Relaxed structures: InGa2AlO6

Biaxial strain was applied to InGa2AlO6 in the (001) plane. Positive strain is tensile. Indices refer to the conventional cell of the ordered crystal (Cm). The atoms and the rest of the lattice relaxed, so that the only stress is the imposed one.

InGa2AlO6 (Cm), relaxed in PBEsol (Quantum ESPRESSO):
{"group": "Cm", "cell": {"a": 12.509, "b": 3.112, "c": 5.874, "beta": 102.6}, "sites": [["Al", "2a", 0.0952, 0, 0.7975], ["Ga", "2a", 0.1545, 0.5, 0.3071], ["Ga", "2a", 0.4147, 0.5, 0.2063], ["In", "2a", 0.3454, 0, 0.6801], ["O", "2a", 0.0219, 0.5, 0.7581], ["O", "2a", 0.1543, 0, 0.1034], ["O", "2a", 0.1652, 0, 0.5585], ["O", "2a", 0.3213, 0.5, 0.4149], ["O", "2a", 0.3326, 0.5, 0.9107], ["O", "2a", 0.4949, 0, 0.2634]]}

InGa2AlO6 (Cm), +0.5% biaxial strain in the (001) plane, relaxed in PBEsol (Quantum ESPRESSO):
{"group": "Cm", "cell": {"a": 12.572, "b": 3.128, "c": 5.856, "beta": 102.64}, "sites": [["Al", "2a", 0.4059, 0.5, 0.2037], ["Ga", "2a", 0.0845, 0, 0.7922], ["Ga", "2a", 0.3456, 0, 0.6932], ["In", "2a", 0.1549, 0.5, 0.3197], ["O", "2a", 0.0049, 0.5, 0.7362], ["O", "2a", 0.166, 0, 0.0889], ["O", "2a", 0.1788, 0, 0.5853], ["O", "2a", 0.3346, 0.5, 0.441], ["O", "2a", 0.3464, 0.5, 0.8969], ["O", "2a", 0.4784, 0, 0.2429]]}

InGa2AlO6 (Cm), +1% biaxial strain in the (001) plane, relaxed in PBEsol (Quantum ESPRESSO):
{"group": "Cm", "cell": {"a": 12.634, "b": 3.143, "c": 5.84, "beta": 102.7}, "sites": [["Al", "2a", 0.4068, 0.5, 0.2047], ["Ga", "2a", 0.0838, 0, 0.7907], ["Ga", "2a", 0.3458, 0, 0.6934], ["In", "2a", 0.155, 0.5, 0.3196], ["O", "2a", 0.0048, 0.5, 0.736], ["O", "2a", 0.1647, 0, 0.0888], ["O", "2a", 0.1789, 0, 0.5855], ["O", "2a", 0.3344, 0.5, 0.4405], ["O", "2a", 0.3471, 0.5, 0.8971], ["O", "2a", 0.4786, 0, 0.2438]]}

InGa2AlO6 (Cm), +1.5% biaxial strain in the (001) plane, relaxed in PBEsol (Quantum ESPRESSO):
{"group": "Cm", "cell": {"a": 12.697, "b": 3.159, "c": 5.824, "beta": 102.76}, "sites": [["Al", "2a", 0.4077, 0.5, 0.2054], ["Ga", "2a", 0.0831, 0, 0.7897], ["Ga", "2a", 0.3461, 0, 0.6934], ["In", "2a", 0.1551, 0.5, 0.3198], ["O", "2a", 0.0047, 0.5, 0.7356], ["O", "2a", 0.1633, 0, 0.089], ["O", "2a", 0.1791, 0, 0.5859], ["O", "2a", 0.3343, 0.5, 0.4398], ["O", "2a", 0.3479, 0.5, 0.897], ["O", "2a", 0.4787, 0, 0.2443]]}

InGa2AlO6 (Cm), +1.5% biaxial strain in the (001) plane, other dimensions held, relaxed in PBEsol (Quantum ESPRESSO):
{"group": "Cm", "cell": {"a": 12.697, "b": 3.159, "c": 5.879, "beta": 102.78}, "sites": [["Al", "2a", 0.407, 0.5, 0.2042], ["Ga", "2a", 0.084, 0, 0.791], ["Ga", "2a", 0.3466, 0, 0.693], ["In", "2a", 0.1548, 0.5, 0.3207], ["O", "2a", 0.0053, 0.5, 0.7353], ["O", "2a", 0.1624, 0, 0.09], ["O", "2a", 0.1792, 0, 0.5863], ["O", "2a", 0.3342, 0.5, 0.4391], ["O", "2a", 0.3484, 0.5, 0.8963], ["O", "2a", 0.4781, 0, 0.244]]}
